Relaxed structures: TiMo2NiGe8

In TiMo2NiGe8, a fraction x of the Mo atoms was replaced by W. Every composition used one cell of 12 atoms with 2 of these sites, and the atoms and the lattice relaxed.

TiMo2NiGe8 (Pm), relaxed in PBEsol (VASP):
{"group": "Pm", "cell": {"a": 6.514, "b": 3.457, "c": 8.397, "beta": 94.63}, "sites": [["Ge", "1a", 0.3366, 0, 0.4313], ["Ge", "1a", 0.453, 0, 0.8492], ["Ge", "1a", 0.909, 0, 0.0736], ["Ge", "1a", 0.9262, 0, 0.643], ["Ge", "1b", 0.1619, 0.5, 0.9697], ["Ge", "1b", 0.5746, 0.5, 0.114], ["Ge", "1b", 0.6092, 0.5, 0.5476], ["Ge", "1b", 0.9986, 0.5, 0.3939], ["Mo", "1a", 0.7092, 0, 0.3328], ["Mo", "1b", 0.2407, 0.5, 0.6627], ["Ni", "1a", 0.3146, 0, 0.1421], ["Ti", "1b", 0.7664, 0.5, 0.8402]]}

TiMo2NiGe8 (Pm), relaxed in vdW-DF (SIESTA):
{"group": "Pm", "cell": {"a": 6.765, "b": 3.594, "c": 8.666, "beta": 95.02}, "sites": [["Ge", "1a", 0.3368, 0, 0.4283], ["Ge", "1a", 0.4512, 0, 0.8445], ["Ge", "1a", 0.9098, 0, 0.0725], ["Ge", "1a", 0.93, 0, 0.6495], ["Ge", "1b", 0.1623, 0.5, 0.9702], ["Ge", "1b", 0.5774, 0.5, 0.1142], ["Ge", "1b", 0.607, 0.5, 0.5454], ["Ge", "1b", 0.9888, 0.5, 0.4044], ["Mo", "1a", 0.7106, 0, 0.3338], ["Mo", "1b", 0.241, 0.5, 0.6601], ["Ni", "1a", 0.3215, 0, 0.1369], ["Ti", "1b", 0.7637, 0.5, 0.8402]]}

TiMoWNiGe8 (Pm), relaxed in PBEsol (VASP):
{"group": "Pm", "cell": {"a": 6.512, "b": 3.464, "c": 8.399, "beta": 94.69}, "sites": [["Ge", "1a", 0.336, 0, 0.4316], ["Ge", "1a", 0.4525, 0, 0.8488], ["Ge", "1a", 0.9085, 0, 0.0727], ["Ge", "1a", 0.9257, 0, 0.6432], ["Ge", "1b", 0.1622, 0.5, 0.9705], ["Ge", "1b", 0.5758, 0.5, 0.1133], ["Ge", "1b", 0.6083, 0.5, 0.5481], ["Ge", "1b", 0.9992, 0.5, 0.394], ["Mo", "1b", 0.2401, 0.5, 0.6628], ["Ni", "1a", 0.3162, 0, 0.1422], ["Ti", "1b", 0.7663, 0.5, 0.8401], ["W", "1a", 0.7091, 0, 0.3328]]}

TiMoWNiGe8 (Pm), relaxed in vdW-DF (SIESTA):
{"group": "Pm", "cell": {"a": 6.762, "b": 3.602, "c": 8.664, "beta": 95.01}, "sites": [["Ge", "1a", 0.3369, 0, 0.4285], ["Ge", "1a", 0.4495, 0, 0.8443], ["Ge", "1a", 0.9081, 0, 0.0713], ["Ge", "1a", 0.9296, 0, 0.6497], ["Ge", "1b", 0.1624, 0.5, 0.9717], ["Ge", "1b", 0.5799, 0.5, 0.1142], ["Ge", "1b", 0.6064, 0.5, 0.5456], ["Ge", "1b", 0.9899, 0.5, 0.4036], ["Mo", "1b", 0.2401, 0.5, 0.6601], ["Ni", "1a", 0.3232, 0, 0.137], ["Ti", "1b", 0.7632, 0.5, 0.8401], ["W", "1a", 0.7108, 0, 0.3338]]}

TiW2NiGe8 (Pm), relaxed in PBEsol (VASP):
{"group": "Pm", "cell": {"a": 6.518, "b": 3.465, "c": 8.394, "beta": 94.67}, "sites": [["Ge", "1a", 0.3365, 0, 0.4311], ["Ge", "1a", 0.4522, 0, 0.8489], ["Ge", "1a", 0.9077, 0, 0.072], ["Ge", "1a", 0.9258, 0, 0.6441], ["Ge", "1b", 0.1623, 0.5, 0.9708], ["Ge", "1b", 0.5766, 0.5, 0.1137], ["Ge", "1b", 0.6077, 0.5, 0.5477], ["Ge", "1b", 0.9989, 0.5, 0.3942], ["Ni", "1a", 0.3168, 0, 0.1416], ["Ti", "1b", 0.7657, 0.5, 0.8399], ["W", "1a", 0.71, 0, 0.3331], ["W", "1b", 0.2398, 0.5, 0.6628]]}

TiW2NiGe8 (Pm), relaxed in vdW-DF (SIESTA):
{"group": "Pm", "cell": {"a": 6.769, "b": 3.601, "c": 8.658, "beta": 94.91}, "sites": [["Ge", "1a", 0.3373, 0, 0.4283], ["Ge", "1a", 0.4486, 0, 0.8436], ["Ge", "1a", 0.906, 0, 0.0704], ["Ge", "1a", 0.9308, 0, 0.651], ["Ge", "1b", 0.1624, 0.5, 0.972], ["Ge", "1b", 0.5814, 0.5, 0.1151], ["Ge", "1b", 0.6053, 0.5, 0.5452], ["Ge", "1b", 0.9901, 0.5, 0.4036], ["Ni", "1a", 0.3242, 0, 0.1364], ["Ti", "1b", 0.7621, 0.5, 0.8398], ["W", "1a", 0.7121, 0, 0.3345], ["W", "1b", 0.2398, 0.5, 0.6602]]}
